Relaxed structures: Al3AsSb2

Biaxial strain was applied to Al3AsSb2 in the (10-10) plane. Positive strain is tensile. Indices refer to the conventional cell of the ordered crystal (P3m1). On the cubic axes of the simpler crystal in which As and Sb aren't told apart, (10-10) is of the type {211}. The atoms and the rest of the lattice relaxed, so that the only stress is the imposed one.

Al3AsSb2 (P3m1), -1% biaxial strain in the (10-10) plane, relaxed in PBEsol (VASP):
{"group": "Cm", "cell": {"a": 7.411, "b": 4.206, "c": 10.312, "beta": 90.31}, "sites": [["Al", "2a", 0.1656, 0.5, 0.6665], ["Al", "2a", 0.3332, 0, 0.3191], ["Al", "2a", 0.4992, 0.5, 0.0139], ["As", "2a", 0.0008, 0, 0.2518], ["Sb", "2a", 0.1674, 0.5, 0.9228], ["Sb", "2a", 0.3338, 0, 0.5759]]}

Al3AsSb2 (P3m1), -2% biaxial strain in the (10-10) plane, relaxed in PBEsol (VASP):
{"group": "Cm", "cell": {"a": 7.466, "b": 4.163, "c": 10.208, "beta": 90.62}, "sites": [["Al", "2a", 0.1643, 0.5, 0.6659], ["Al", "2a", 0.333, 0, 0.3184], ["Al", "2a", 0.4986, 0.5, 0.0135], ["As", "2a", 0.0017, 0, 0.2527], ["Sb", "2a", 0.1683, 0.5, 0.9233], ["Sb", "2a", 0.3341, 0, 0.5762]]}

Al3AsSb2 (P3m1), -3% biaxial strain in the (10-10) plane, relaxed in PBEsol (VASP):
{"group": "Cm", "cell": {"a": 7.525, "b": 4.121, "c": 10.104, "beta": 90.98}, "sites": [["Al", "2a", 0.1629, 0.5, 0.6653], ["Al", "2a", 0.3331, 0, 0.3176], ["Al", "2a", 0.4978, 0.5, 0.0132], ["As", "2a", 0.0028, 0, 0.2536], ["Sb", "2a", 0.1691, 0.5, 0.9238], ["Sb", "2a", 0.3343, 0, 0.5766]]}

Al3AsSb2 (P3m1), -3% biaxial strain in the (10-10) plane, other dimensions held, relaxed in PBEsol (VASP):
{"group": "Cm", "cell": {"a": 7.358, "b": 4.121, "c": 10.104, "beta": 90.0}, "sites": [["Al", "2a", 0.1633, 0.5, 0.666], ["Al", "2a", 0.3325, 0, 0.3178], ["Al", "2a", 0.4992, 0.5, 0.0141], ["As", "2a", 0.0018, 0, 0.2534], ["Sb", "2a", 0.1696, 0.5, 0.9231], ["Sb", "2a", 0.3337, 0, 0.5756]]}
